Computed properties of ZnNiSb2 (P-3m1)

This crystal was modelled from AuNiSb2 (P-3m1; itself made from NiCuSb2 by substitution) by replacing Au by Zn.

The geometry is from PBE (VASP, 500 eV cutoff) under symmetry constraints. Values from the machine-learned potential PET-OMat-S follow a separate relaxation.

Computing times, on virtual CPUs of a shared server
Method | k-points | One run
PBE (VASP) | 10×10×7 | 54 s on 1 CPU
r2SCAN (VASP) | 10×10×7 | 6.2 min on 1 CPU
PET-OMat-S | n/a | under 1 s on 1 CPU
One run is the wall time to compute the 4-atom cell from scratch, at fixed geometry with those k-points, plus any analysis of its bands, orbitals and charges, which differs between methods.

The density of states is a broadened average over interpolated bands, and can be 20% or more from the value at the Fermi level itself. The properties listed below are for a state with no moment on Ni. The Fermi velocity is from interpolated bands, which at times puts it 10 to 20% too low.

data_ZnNiSb2
_symmetry_space_group_name_H-M 'P-3m1'
_symmetry_Int_Tables_number 164
_cell_length_a 4.271
_cell_length_b 4.271
_cell_length_c 5.132
_cell_angle_alpha 90
_cell_angle_beta 90
_cell_angle_gamma 120
loop_
_atom_site_label
_atom_site_fract_x
_atom_site_fract_y
_atom_site_fract_z
Ni1 0 0 0.5
Sb1 0.3333 0.6667 0.2909
Zn1 0 0 0

At 0 K, PET-OMat-S finds no imaginary vibration in a supercell of 32 atoms.

Property | Method and value
Formation energy (eV/atom) | PBE gives −0.138, PET-OMat-S gives −0.135
Volume per atom (Å³) | PBE gives 20.27, PET-OMat-S gives 20.23
Bulk modulus (GPa) | PET-OMat-S gives 72
Density of states at E_F (states/eV per atom) | PBE gives 0.41
Mean Fermi velocity (10⁵ m/s) | PBE gives 5.9

It has no band gap in PBE, and the states at the Fermi level are mainly Ni d and Sb p.